Zn2B2SiO7 (P-421m)

Zn2B2SiO7 was derived from Ca2B2SiO7 (P-421m) by replacing Ca by Zn.

How was it computed?
We optimised the atoms and lattice with plane-wave r2SCAN in VASP, keeping the symmetry. We then ran the hybrid HSE06 (VASP) on the result. For comparison we relaxed it with PBEsol (VASP) and the machine-learned potential SevenNet-0.

Computing times, on virtual CPUs of a shared Intel Xeon server
Method | k-points | One run
r2SCAN (VASP) | 3×3×5 | 9.6 min on 2 CPUs
PBEsol (VASP) | 3×3×5 | 3.1 min on 1 CPU
SCAN (VASP) | 3×3×5 | 9.6 min on 1 CPU
DD-r2SCANH (VASP) | 2×2×3 | 3.3 min on 12 CPUs
HSE06 (VASP) | 2×2×3 | 3 min on 12 CPUs
HSE06+BSE (VASP) | 3×3×5 | 14 min on 16 CPUs
SevenNet-0 | n/a | under 1 s on 1 CPU
One run is the wall time to compute the 24-atom cell from scratch, at fixed geometry with those k-points, plus any analysis of its bands, orbitals and charges, which differs between methods. One run of DD-r2SCANH (VASP) leaves out the run for its permittivity. The time of a method with +BSE in its name includes its semilocal bands and screening, but not the run whose gap it borrows.

A machine-learned potential finds that this structure, once disturbed, distorts and gains at least 19 meV per atom.

Where are the atoms?
data_Zn2B2SiO7
_symmetry_space_group_name_H-M 'P-421m'
_symmetry_Int_Tables_number 113
_cell_length_a 6.922
_cell_length_b 6.922
_cell_length_c 4.489
_cell_angle_alpha 90
_cell_angle_beta 90
_cell_angle_gamma 90
loop_
_atom_site_label
_atom_site_fract_x
_atom_site_fract_y
_atom_site_fract_z
B1 0.1374 0.3626 0.0588
O1 0 0.5 0.1996
O2 0.6412 0.1412 0.2537
O3 0.0903 0.1706 0.2063
Si1 0 0 0
Zn1 0.352 0.148 0.4585

Zn has 5 O at 2.11 to 2.20 Å; Si has 4 O at 1.63 Å; B has 4 O at 1.40 to 1.52 Å.

What does the calculation predict?
Method | Band gap (eV) | Formation energy (eV/atom) | Volume per atom (Å³) | Harmonic-mean electron mass (m_e)
r2SCAN | 4.19 | −2.334 | 8.96 | 0.419
HSE06 | 5.41 | n/a | n/a | n/a
PBEsol | 3.43 | −2.196 | 9.04 | 0.407
SevenNet-0 | n/a | −2.138 | 9.36 | n/a

In r2SCAN the gap is indirect; the valence edge is mainly O p; the conduction edge is mainly Zn s and O s. The hybrid DD-r2SCANH in the program VASP disagrees on the band gap, giving 6.87 eV. Excitons were added by the Bethe-Salpeter equation (HSE06+BSE, in VASP), on PBEsol bands moved rigidly to the gap of HSE06. The equation's k-mesh and limited bands can put its refractive index 5% off, or 10% near the absorption edge. HSE06's gap is often 1 to 3 eV too narrow in a wide-gap crystal, and about 1 eV in a thin film, which puts the excitons too low by as much, and an index up to 15% too high. In HSE06+BSE, the mean refractive index at 589 nm is 1.89.

What is known of its stability?
At 0 K, SevenNet-0 finds it unstable against strain.